Computed properties of MgZn5Se6 (P-62m)

MgZn5Se6 was modelled from MgSe (P63mc) by replacing 83.3% of the Mg by Ca in an ordered pattern, then replacing Ca by Zn.

Method
The geometry is from HSE06 (VASP, 500 eV cutoff) under symmetry constraints. Values from r2SCAN (VASP) and the machine-learned potential PET-OMat-S follow a separate relaxation.

Computing times, on virtual CPUs of a shared Intel Xeon server
Method | k-points | One run
HSE06 (VASP) | 3×2×2 | not given
r2SCAN (VASP) | 6×5×5 | not given
GLLB-SC (GPAW) | 6×5×5 | 3.1 min on 2 CPUs
B3LYP (VASP) | 3×3×3 | not given
PET-OMat-S | n/a | under 1 s on 1 CPU
One run is the wall time to compute the 12-atom cell from scratch, at fixed geometry with those k-points, plus any analysis of its bands, orbitals and charges, which differs between methods. Semilocal runs correct the energies, forces and stresses of HSE06 (VASP) for a coarse k-mesh, and a single run's time leaves them out.

A machine-learned potential finds that this structure, once disturbed, distorts and gains at least 121 meV per atom. The HSE06 k-mesh is coarse, which can put its gap about 0.05 eV off.

Structure
The crystal is hexagonal (P-62m). Its primitive cell in POSCAR format:
MgZn5Se6
1.0
0 0 6.0115
0 7.3391 0
-6.3558 -3.6695 0
Zn Mg Se
5 1 6
Direct
0.9392 0.3333 0.9978
0.9392 0.6689 0.6689
0.9392 0.9978 0.3333
0.4392 0 0.6667
0.4392 0.6667 0
0.4392 0.3333 0.3333
0.4392 0.3333 0.9899
0.4392 0.6768 0.6768
0.4392 0.9899 0.3333
0.9392 0 0.6667
0.9392 0.3333 0.3333
0.9392 0.6667 0

Stability
At 0 K, SG4 in the program VASP finds it unstable, with imaginary vibration at the zone centre (down to 132i cm⁻¹).

Properties
Band gap (eV): HSE06 gives 1.20, r2SCAN gives 0.73
Formation energy (eV/atom): HSE06 gives −0.787, r2SCAN gives −0.768, PET-OMat-S gives −0.634
Volume per atom (Å³): HSE06 gives 23.37, r2SCAN gives 23.13, PET-OMat-S gives 23.72
Harmonic-mean electron mass (m_e): r2SCAN gives 0.152

In HSE06 the gap is direct; the valence edge is mainly Se p; the conduction edge is mainly Zn s. PBEsol in the program GPAW disagrees on the band gap, giving 0.05 eV. WC in the program Quantum ESPRESSO disagrees on the band gap, giving 0.06 eV.